Relaxed structures: Co3Mn2Pd2Ni

In Co3Mn2Pd2Ni, every Pd atom was replaced by Al or Ru. Each began in the structure of Co3Mn2Pd2Ni, and the atoms and the lattice relaxed within its symmetry.

Co3Mn2Pd2Ni (P-4m2), spin-polarized, relaxed in PBEsol (VASP):
{"group": "P-4m2", "cell": {"a": 3.627, "c": 7.338}, "sites": [["Co", "1b", 0.5, 0.5, 0], ["Co", "1c", 0.5, 0.5, 0.5], ["Co", "1d", 0, 0, 0.5], ["Mn", "2g", 0, 0.5, 0.7562], ["Ni", "1a", 0, 0, 0], ["Pd", "2g", 0, 0.5, 0.2504]]}

Co3Mn2Pd2Ni (P-4m2), spin-polarized, relaxed in WC (GPAW):
{"group": "P-4m2", "cell": {"a": 3.639, "c": 7.313}, "sites": [["Co", "1b", 0.5, 0.5, 0], ["Co", "1c", 0.5, 0.5, 0.5], ["Co", "1d", 0, 0, 0.5], ["Mn", "2g", 0, 0.5, 0.7566], ["Ni", "1a", 0, 0, 0], ["Pd", "2g", 0, 0.5, 0.2503]]}

Co3Mn2Al2Ni (P-4m2), spin-polarized, relaxed in WC (GPAW):
{"group": "P-4m2", "cell": {"a": 4.012, "c": 5.672}, "sites": [["Al", "2g", 0, 0.5, 0.2508], ["Co", "1b", 0.5, 0.5, 0], ["Co", "1c", 0.5, 0.5, 0.5], ["Co", "1d", 0, 0, 0.5], ["Mn", "2g", 0, 0.5, 0.7455], ["Ni", "1a", 0, 0, 0]]}

Co3Mn2Ru2Ni (P-4m2), spin-polarized, relaxed in WC (GPAW):
{"group": "P-4m2", "cell": {"a": 3.54, "c": 7.199}, "sites": [["Co", "1b", 0.5, 0.5, 0], ["Co", "1c", 0.5, 0.5, 0.5], ["Co", "1d", 0, 0, 0.5], ["Mn", "2g", 0, 0.5, 0.7476], ["Ni", "1a", 0, 0, 0], ["Ru", "2g", 0, 0.5, 0.2516]]}
